Relaxed structures: NbTi3O8

Biaxial strain was applied to NbTi3O8 in the (001) plane. Positive strain is tensile. Indices refer to the conventional cell of the ordered crystal (C222). On the tetragonal axes of the simpler crystal in which Ti and Nb aren't told apart, (001) is of the type {110}. The atoms and the rest of the lattice relaxed, so that the only stress is the imposed one.

NbTi3O8 (C222), -1% biaxial strain in the (001) plane, spin-polarized, relaxed in PBE (Quantum ESPRESSO):
{"group": "C222", "cell": {"a": 5.411, "b": 9.627, "c": 5.528}, "sites": [["Nb", "2c", 0, 0.5, 0.5], ["O", "4g", 0, 0.2086, 0], ["O", "4h", 0, 0.2907, 0.5], ["O", "8l", 0.2488, 0.0417, 0.2486], ["Ti", "2a", 0, 0, 0], ["Ti", "4k", 0.25, 0.25, 0.2421]]}

NbTi3O8 (C222), -0.5% biaxial strain in the (001) plane, spin-polarized, relaxed in PBE (Quantum ESPRESSO):
{"group": "C222", "cell": {"a": 5.438, "b": 9.676, "c": 5.497}, "sites": [["Nb", "2c", 0, 0.5, 0.5], ["O", "4g", 0, 0.208, 0], ["O", "4h", 0, 0.2914, 0.5], ["O", "8l", 0.249, 0.0422, 0.2486], ["Ti", "2a", 0, 0, 0], ["Ti", "4k", 0.25, 0.25, 0.2421]]}

NbTi3O8 (C222), +0.5% biaxial strain in the (001) plane, spin-polarized, relaxed in PBE (Quantum ESPRESSO):
{"group": "C222", "cell": {"a": 5.493, "b": 9.773, "c": 5.436}, "sites": [["Nb", "2c", 0, 0.5, 0.5], ["O", "4g", 0, 0.2066, 0], ["O", "4h", 0, 0.2928, 0.5], ["O", "8l", 0.2492, 0.0434, 0.2485], ["Ti", "2a", 0, 0, 0], ["Ti", "4k", 0.25, 0.25, 0.2422]]}

NbTi3O8 (C222), +1% biaxial strain in the (001) plane, spin-polarized, relaxed in PBE (Quantum ESPRESSO):
{"group": "C222", "cell": {"a": 5.52, "b": 9.822, "c": 5.405}, "sites": [["Nb", "2c", 0, 0.5, 0.5], ["O", "4g", 0, 0.206, 0], ["O", "4h", 0, 0.2935, 0.5], ["O", "8l", 0.2494, 0.044, 0.2484], ["Ti", "2a", 0, 0, 0], ["Ti", "4k", 0.25, 0.25, 0.2422]]}

NbTi3O8 (C222), +1% biaxial strain in the (001) plane, other dimensions held, spin-polarized, relaxed in PBE (Quantum ESPRESSO):
{"group": "C222", "cell": {"a": 5.52, "b": 9.822, "c": 5.467}, "sites": [["Nb", "2c", 0, 0.5, 0.5], ["O", "4g", 0, 0.2059, 0], ["O", "4h", 0, 0.2936, 0.5], ["O", "8l", 0.2496, 0.0439, 0.2487], ["Ti", "2a", 0, 0, 0], ["Ti", "4k", 0.25, 0.25, 0.242]]}
